Relaxed structures: LiNiO2

Hydrostatic pressure was applied to LiNiO2. The atoms and the lattice relaxed at each pressure.

LiNiO2 (R-3m), spin-polarized, unstable to distortion according to a learned potential, relaxed in r2SCAN (VASP):
{"group": "R-3m", "cell": {"a": 2.856, "c": 14.069}, "sites": [["Li", "3a", 0, 0, 0], ["Ni", "3b", 0, 0, 0.5], ["O", "6c", 0, 0, 0.2411]]}

LiNiO2 (R-3m), at 2 GPa, spin-polarized, relaxed in r2SCAN (VASP):
{"group": "R-3m", "cell": {"a": 2.846, "c": 13.977}, "sites": [["Li", "3a", 0, 0, 0], ["Ni", "3b", 0, 0, 0.5], ["O", "6c", 0, 0, 0.2416]]}

LiNiO2 (R-3m), at 2 GPa, spin-polarized, relaxed in PBEsol (VASP):
{"group": "R-3m", "cell": {"a": 2.847, "c": 13.894}, "sites": [["Li", "3a", 0, 0, 0], ["Ni", "3b", 0, 0, 0.5], ["O", "6c", 0, 0, 0.241]]}

LiNiO2 (R-3m), at 4 GPa, spin-polarized, relaxed in r2SCAN (VASP):
{"group": "R-3m", "cell": {"a": 2.837, "c": 13.892}, "sites": [["Li", "3a", 0, 0, 0], ["Ni", "3b", 0, 0, 0.5], ["O", "6c", 0, 0, 0.242]]}

LiNiO2 (R-3m), at 4 GPa, spin-polarized, relaxed in PBEsol (VASP):
{"group": "R-3m", "cell": {"a": 2.837, "c": 13.804}, "sites": [["Li", "3a", 0, 0, 0], ["Ni", "3b", 0, 0, 0.5], ["O", "6c", 0, 0, 0.2415]]}

LiNiO2 (R-3m), at 8 GPa, spin-polarized, relaxed in r2SCAN (VASP):
{"group": "R-3m", "cell": {"a": 2.819, "c": 13.733}, "sites": [["Li", "3a", 0, 0, 0], ["Ni", "3b", 0, 0, 0.5], ["O", "6c", 0, 0, 0.2429]]}

LiNiO2 (R-3m), at 8 GPa, spin-polarized, relaxed in PBEsol (VASP):
{"group": "R-3m", "cell": {"a": 2.819, "c": 13.64}, "sites": [["Li", "3a", 0, 0, 0], ["Ni", "3b", 0, 0, 0.5], ["O", "6c", 0, 0, 0.2425]]}
